Relaxed structures: MgCdS2

Films of MgCdS2 were cut with (010) or (110) faces. Each has the bulk's composition, and bare surfaces. Indices refer to the conventional cell of the ordered crystal (Pmc21). On the hexagonal axes of the simpler crystal in which Mg and Cd aren't told apart, (010) is of the type {10-10} and (110) is of the type {10-10}. The in-plane lattice was held at the bulk's, and all atoms relaxed.

MgCdS2 (Pmc21), relaxed in r2SCAN+rVV10:
{"group": "Pmc2_1", "cell": {"a": 4.08, "b": 7.046, "c": 6.604}, "sites": [["Cd", "2b", 0.5, 0.1691, 0.5006], ["Mg", "2a", 0, 0.3335, 0.9989], ["S", "2a", 0, 0.3424, 0.3687], ["S", "2b", 0.5, 0.1742, 0.8858]]}

The (010) surface of MgCdS2 (Pmc21), 14.1 Å film, relaxed in r2SCAN+rVV10:
16
Lattice="6.6041 0 0 0 4.0814 0 0 0 24.6745" pbc="T T F"
S 5.935 2.041 6.344
Cd 3.65 2.041 7.069
Mg 6.545 0 7.487
S 2.397 0 7.773
S 5.658 0 9.832
Mg 3.222 0 10.088
Cd 6.51 2.041 11.059
S 2.459 2.041 11.179
S 5.761 2.041 13.496
Cd 3.208 2.041 13.616
Mg 6.524 0 14.587
S 2.356 0 14.842
S 5.699 0 16.902
Mg 3.243 0 17.188
Cd 0.348 2.041 17.605
S 2.633 2.041 18.331

The (110) surface of MgCdS2 (Pmc21), 14.1 Å film, relaxed in HSE06:
32
Lattice="6.6279 0 0 0 8.1807 0 0 0 24.7984" pbc="T T F"
S 2.632 2.121 6.337
S 2.503 6.083 6.341
Cd 0.32 2.082 6.999
Mg 0.276 6.159 7.005
Mg 3.25 4.129 7.546
Cd 3.231 8.168 7.506
S 5.737 4.162 7.667
S 5.824 8.169 7.77
S 2.499 4.168 9.944
S 2.389 8.146 9.993
Mg 6.57 0.025 10.127
Cd 6.578 4.134 10.111
Cd 3.232 2.053 11.151
Mg 3.23 6.171 11.16
S 5.69 6.217 11.237
S 5.794 2.034 11.29
S 2.48 6.213 13.508
S 2.376 2.03 13.561
Mg 6.544 2.076 13.638
Cd 6.546 6.194 13.648
Mg 3.257 0.041 14.671
Cd 3.264 4.113 14.688
S 5.703 0.101 14.805
S 5.813 4.079 14.855
S 2.51 0.078 17.029
S 2.423 4.085 17.131
Cd 6.544 0.079 17.293
Mg 6.564 4.118 17.252
Mg 3.59 2.088 17.794
Cd 3.634 6.165 17.799
S 5.817 2.164 18.458
S 5.946 6.126 18.461

The (110) surface of MgCdS2 (Pmc21), 14.1 Å film, relaxed in PBEsol:
32
Lattice="6.5884 0 0 0 8.1233 0 0 0 24.7984" pbc="T T F"
S 2.62 2.087 6.338
S 2.518 6.044 6.347
Cd 0.349 2.06 7.085
Mg 0.3 6.117 7.06
Cd 3.207 8.108 7.535
Mg 3.227 4.085 7.568
S 5.707 4.12 7.708
S 5.771 8.118 7.801
S 2.468 4.123 9.949
S 2.377 8.095 9.992
Mg 6.521 0.029 10.147
Cd 6.532 4.102 10.126
Cd 3.206 2.038 11.152
Mg 3.202 6.118 11.162
S 5.739 2.032 11.301
S 5.656 6.162 11.258
S 2.362 2.027 13.541
S 2.445 6.157 13.498
Mg 6.496 2.071 13.636
Cd 6.5 6.151 13.646
Mg 3.227 0.036 14.652
Cd 3.238 4.087 14.673
S 5.671 0.094 14.807
S 5.762 4.066 14.849
S 2.477 0.072 16.997
S 2.413 4.069 17.091
Mg 6.521 4.104 17.23
Cd 6.501 0.081 17.263
Mg 3.594 2.072 17.739
Cd 3.643 6.129 17.713
S 5.812 2.145 18.451
S 5.914 6.102 18.461

The (110) surface of MgCdS2 (Pmc21), 14.1 Å film, relaxed in r2SCAN:
32
Lattice="6.6263 0 0 0 8.1733 0 0 0 24.7984" pbc="T T F"
S 2.638 2.118 6.338
S 2.505 6.079 6.341
Cd 0.334 2.077 7.031
Mg 0.274 6.154 7.002
Mg 3.253 4.126 7.546
Cd 3.225 8.16 7.518
S 5.734 4.159 7.67
S 5.817 8.158 7.779
S 2.499 4.165 9.94
S 2.384 8.137 10
Mg 6.565 0.022 10.132
Cd 6.577 4.129 10.111
Cd 3.231 2.055 11.148
Mg 3.229 6.163 11.163
S 5.686 6.208 11.241
S 5.791 2.032 11.291
S 2.478 6.208 13.507
S 2.373 2.032 13.557
Mg 6.542 2.077 13.636
Cd 6.544 6.185 13.65
Mg 3.252 0.044 14.666
Cd 3.264 4.111 14.687
S 5.697 0.102 14.799
S 5.812 4.074 14.859
S 2.504 0.081 17.02
S 2.421 4.081 17.129
Cd 6.538 0.08 17.28
Mg 6.566 4.114 17.252
Mg 3.588 2.086 17.797
Cd 3.647 6.163 17.768
S 5.818 2.161 18.458
S 5.951 6.122 18.461

The (110) surface of MgCdS2 (Pmc21), 14.1 Å film, relaxed in r2SCAN+rVV10:
32
Lattice="6.6041 0 0 0 8.1429 0 0 0 24.7984" pbc="T T F"
S 2.633 2.109 6.344
S 2.502 6.06 6.343
Mg 0.276 6.134 7.011
Cd 0.339 2.07 7.061
Cd 3.213 8.131 7.536
Mg 3.242 4.112 7.553
S 5.714 4.146 7.69
S 5.795 8.128 7.8
S 2.49 4.151 9.939
S 2.374 8.107 10.004
Mg 6.54 0.021 10.145
Cd 6.555 4.116 10.121
Cd 3.22 2.05 11.145
Mg 3.216 6.138 11.164
S 5.77 2.026 11.298
S 5.664 6.184 11.254
S 2.362 2.025 13.545
S 2.468 6.183 13.501
Mg 6.518 2.071 13.634
Cd 6.522 6.159 13.653
Mg 3.238 0.045 14.654
Cd 3.253 4.093 14.677
S 5.676 0.102 14.794
S 5.792 4.058 14.86
S 2.493 0.081 16.998
S 2.412 4.063 17.109
Mg 6.544 4.097 17.245
Cd 6.515 0.078 17.262
Cd 3.641 6.139 17.738
Mg 3.578 2.075 17.787
S 5.804 2.149 18.456
S 5.935 6.1 18.454
